Tetragonal Cs2TeCl4IBr from first principles

Cs2TeCl4IBr was built from Cs2TeCl4Br2 (I4/mmm) by replacing 50% of the Br by I in an ordered pattern.

r2SCAN: meta-GGA DFT (our DFT code), gave the structure
HSE06: hybrid DFT (our DFT code), at the r2SCAN geometry
PBEsol: plane-wave DFT (our DFT code), relaxed for itself

Computing times, on virtual CPUs of a shared AMD EPYC server
Method | k-points | One run
r2SCAN (our DFT code) | 5×5×5 | 97 s on 1 CPU
PBEsol (our DFT code) | 5×5×5 | 46 s on 1 CPU
r2SCAN+D3(BJ)-ATM (our DFT code) | 5×5×5 | 56 s on 1 CPU
mBEEF (VASP) | 5×5×5 | not given
RS-DDH (VASP) | 3×3×3 | not given
HSE06 (our DFT code) | 3×3×3 | 59 s on 2 CPUs
One run is the wall time to compute the 9-atom cell from scratch, at fixed geometry with those k-points, plus any analysis of its bands, orbitals and charges, which differs between methods. One run of RS-DDH (VASP) leaves out the run for its permittivity.

Spin-orbit coupling is left out of the properties listed below, though the crystal holds I and Te. The formation energy's elemental references include the Br2 molecule and the I2 molecule.

The crystal is tetragonal (I4mm). Its primitive cell in POSCAR format:
Cs2TeCl4IBr
1.0
-3.9317 3.9317 5.2902
3.9317 -3.9317 5.2902
3.9317 3.9317 -5.2902
Cl I Br Te Cs
4 1 1 1 2
Direct
0.2292 0.2292 0.4607
0.7685 0.7685 0.5393
0.2292 0.7685 0
0.7685 0.2292 0
0.2747 0.2747 0
0.7396 0.7396 0
0.9985 0.9985 0
0.7459 0.2459 0.5
0.2459 0.7459 0.5

At 0 K, r2SCAN finds a vibration that is very soft or unstable, though local-orbital PBEsol+D3 in the program SIESTA finds no imaginary vibration at the zone centre. Its r2SCAN energy of mixing from Cs2TeCl4Br2 and Cs2TeCl4I2 in the I4/mmm structure is +4 meV/atom.

Method | Band gap (eV) | Formation energy (eV/atom) | Volume per atom (Å³) | Bulk modulus (GPa)
r2SCAN | 2.20 | −1.426 | 36.35 | n/a
HSE06 | 2.60 | n/a | n/a | n/a
PBEsol | 1.89 | −1.306 | 34.63 | 11

In r2SCAN the gap is indirect; the valence edge is mainly Cl p, I p and Br p. The hybrid RS-DDH in the program VASP disagrees on the band gap, giving 3.46 eV. The machine-learned potential PET-OMat-S disagrees on the volume per atom, giving 39.02 Å³.